Relaxed structures: CuInSe2

Films of CuInSe2 with (11-20) faces were cut to different thicknesses. Each has the bulk's composition, and bare surfaces. Indices refer to the conventional cell of the ordered crystal (R3m). The in-plane lattice was held at the bulk's, and all atoms relaxed.

The (11-20) surface of CuInSe2 (R3m), 6.1 Å film, relaxed in PBEsol (VASP):
12
Lattice="7.0723 -0.0003 0 -2.3525 6.6621 0 0 0 17.0795" pbc="T T F"
Se -1.3 5.639 6.286
Se 3.709 2.657 6.365
In 3.158 0.205 6.85
Cu 5.772 3.51 7.199
Se 0.047 2.156 8.54
In 2.343 3.294 8.54
Se 2.672 5.926 8.54
Cu -1.776 6.239 8.54
Cu 5.772 3.51 9.88
In 3.158 0.205 10.23
Se 3.709 2.657 10.715
Se -1.3 5.639 10.794
